Relaxed structures: Ta4Cr3

One point defect at a time was put into Ta4Cr3: Cr vacancy; Ta vacancy (15-fold site); Ta vacancy (14-fold site). The perfect cell has 28 atoms. Its lattice was held, and the atoms relaxed.

A neutral Cr vacancy in Ta4Cr3 (P6/mmm), 28-atom cell, relaxed in r2SCAN:
{"group": "C2/m", "cell": {"a": 9.734, "b": 10.469, "c": 9.734, "beta": 120.0}, "sites": [["Cr", "2a", 0, 0, 0], ["Cr", "2b", 0, 0.5, 0], ["Cr", "2d", 0, 0.5, 0.5], ["Cr", "4i", 0.2481, 0.5, 0.2501], ["Cr", "4i", 0.2486, 0.5, 0.7477], ["Cr", "4i", 0.2491, 0, 0.5075], ["Cr", "4i", 0.2493, 0.5, 0.0024], ["Ta", "8j", 0.0007, 0.1252, 0.2559], ["Ta", "8j", 0.0014, 0.3725, 0.249], ["Ta", "8j", 0.1666, 0.2464, 0.0828], ["Ta", "8j", 0.1683, 0.2588, 0.5845]]}

A neutral Cr vacancy in Ta4Cr3 (P6/mmm), 28-atom cell, relaxed in PBEsol:
{"group": "C2/m", "cell": {"a": 9.685, "b": 10.387, "c": 9.685, "beta": 120.0}, "sites": [["Cr", "2a", 0, 0, 0], ["Cr", "2b", 0, 0.5, 0], ["Cr", "2d", 0, 0.5, 0.5], ["Cr", "4i", 0.0013, 0.5, 0.2524], ["Cr", "4i", 0.0026, 0, 0.252], ["Cr", "4i", 0.2412, 0, 0.4925], ["Cr", "4i", 0.2461, 0, 0.9969], ["Ta", "8j", 0.0837, 0.2534, 0.9171], ["Ta", "8j", 0.0839, 0.2578, 0.4157], ["Ta", "8j", 0.2446, 0.1252, 0.7442], ["Ta", "8j", 0.248, 0.1271, 0.2489]]}

A neutral Ta vacancy (15-fold site) in Ta4Cr3 (P6/mmm), 28-atom cell, relaxed in r2SCAN:
{"group": "Fmm2", "cell": {"a": 9.734, "b": 10.469, "c": 16.859}, "sites": [["Cr", "8b", 0.25, 0.25, 0.0027], ["Cr", "8c", 0, 0.2482, 0.2464], ["Cr", "16e", 0.125, 0.2498, 0.8751], ["Cr", "16e", 0.1259, 0.2466, 0.1248], ["Ta", "4a", 0, 0, 0.164], ["Ta", "4a", 0, 0, 0.3335], ["Ta", "4a", 0, 0, 0.8265], ["Ta", "8c", 0, 0.1228, 0.9994], ["Ta", "8c", 0, 0.1243, 0.4958], ["Ta", "8d", 0.2378, 0, 0.5872], ["Ta", "8d", 0.2469, 0, 0.9181], ["Ta", "16e", 0.2445, 0.1237, 0.2526]]}

A neutral Ta vacancy (15-fold site) in Ta4Cr3 (P6/mmm), 28-atom cell, relaxed in PBEsol:
{"group": "Fmm2", "cell": {"a": 9.685, "b": 10.387, "c": 16.774}, "sites": [["Cr", "8b", 0.25, 0.25, 0.0023], ["Cr", "8c", 0, 0.2479, 0.7469], ["Cr", "16e", 0.125, 0.2499, 0.8751], ["Cr", "16e", 0.1256, 0.2469, 0.6249], ["Ta", "4a", 0, 0, 0.3267], ["Ta", "4a", 0, 0, 0.6642], ["Ta", "4a", 0, 0, 0.8336], ["Ta", "8c", 0, 0.1229, 0.4998], ["Ta", "8c", 0, 0.1243, 0.9967], ["Ta", "8d", 0.2385, 0, 0.0869], ["Ta", "8d", 0.2466, 0, 0.4179], ["Ta", "16e", 0.2453, 0.1238, 0.7519]]}

A neutral Ta vacancy (14-fold site) in Ta4Cr3 (P6/mmm), 28-atom cell, relaxed in r2SCAN:
{"group": "Fmm2", "cell": {"a": 9.734, "b": 16.859, "c": 10.469}, "sites": [["Cr", "8c", 0, 0.249, 0.2499], ["Cr", "8d", 0.2489, 0, 0.7475], ["Cr", "16e", 0.1237, 0.1226, 0.7534], ["Cr", "16e", 0.1249, 0.1228, 0.2447], ["Ta", "4a", 0, 0, 0.3629], ["Ta", "4a", 0, 0, 0.6294], ["Ta", "4a", 0, 0, 0.915], ["Ta", "8b", 0.25, 0.25, 0.124], ["Ta", "8b", 0.25, 0.25, 0.3766], ["Ta", "8c", 0, 0.1655, 0.5007], ["Ta", "8c", 0, 0.1685, 0.9982], ["Ta", "16e", 0.2461, 0.0837, 0.4957]]}

A neutral Ta vacancy (14-fold site) in Ta4Cr3 (P6/mmm), 28-atom cell, relaxed in PBEsol:
{"group": "Fmm2", "cell": {"a": 9.685, "b": 16.774, "c": 10.387}, "sites": [["Cr", "8c", 0, 0.2491, 0.7504], ["Cr", "8d", 0.2486, 0, 0.252], ["Cr", "16e", 0.1235, 0.1225, 0.2468], ["Cr", "16e", 0.1245, 0.1228, 0.7551], ["Ta", "4a", 0, 0, 0.0844], ["Ta", "4a", 0, 0, 0.3708], ["Ta", "4a", 0, 0, 0.638], ["Ta", "8b", 0.25, 0.25, 0.1238], ["Ta", "8b", 0.25, 0.25, 0.3759], ["Ta", "8c", 0, 0.1655, 0.4996], ["Ta", "8c", 0, 0.1685, 0.002], ["Ta", "16e", 0.2461, 0.0837, 0.5039]]}
